Crystal record: NiMo3 (P2/m)

This crystal was modelled from WMo3 (P2/m; itself made from Mo by substitution) by replacing W by Ni.

Method
Structure relaxed by PBEsol in the program VASP. Relaxed separately: the machine-learned potential MACE-MPA-0.

Computing times, on virtual CPUs of a shared server
Method | k-points | One run
PBEsol (VASP) | 13×8×7 | 95 s on 1 CPU
SCAN (VASP) | 13×8×7 | 6.3 min on 2 CPUs
MACE-MPA-0 | n/a | under 1 s on 1 CPU
One run is the wall time to compute the 4-atom cell from scratch, at fixed geometry with those k-points, plus any analysis of its bands, orbitals and charges, which differs between methods.

A machine-learned potential finds that this structure, once disturbed, distorts and gains at least 32 meV per atom. The density of states is a broadened average over interpolated bands, and can be 20% or more from the value at the Fermi level itself. The properties listed below are for a state with no moment on Ni. The Fermi velocity is from interpolated bands, which at times puts it 10 to 20% too low.

Structure
data_NiMo3
_symmetry_space_group_name_H-M 'P2/m'
_symmetry_Int_Tables_number 10
_cell_length_a 2.59
_cell_length_b 4.328
_cell_length_c 5.148
_cell_angle_alpha 90
_cell_angle_beta 99.53
_cell_angle_gamma 90
loop_
_atom_site_label
_atom_site_fract_x
_atom_site_fract_y
_atom_site_fract_z
Mo1 0.2707 0 0.2561
Mo2 0.5 0.5 0
Ni1 0 0.5 0.5

Properties
Formation energy (eV/atom): PBEsol gives 0.128, MACE-MPA-0 gives 0.117
Volume per atom (Å³): PBEsol gives 14.22, MACE-MPA-0 gives 14.54
Bulk modulus (GPa): MACE-MPA-0 gives 245
Density of states at E_F (states/eV per atom): PBEsol gives 0.89
Highest phonon at Γ (cm⁻¹): PBEsol gives 249, MACE-MPA-0 gives 194
Mean Fermi velocity (10⁵ m/s): PBEsol gives 3.5

It has no band gap in PBEsol, and the states at the Fermi level are mainly Mo d and Ni d.

Stability
At 0 K, PBEsol finds a vibration that is very soft or unstable. In PBEsol it is unstable against its elements.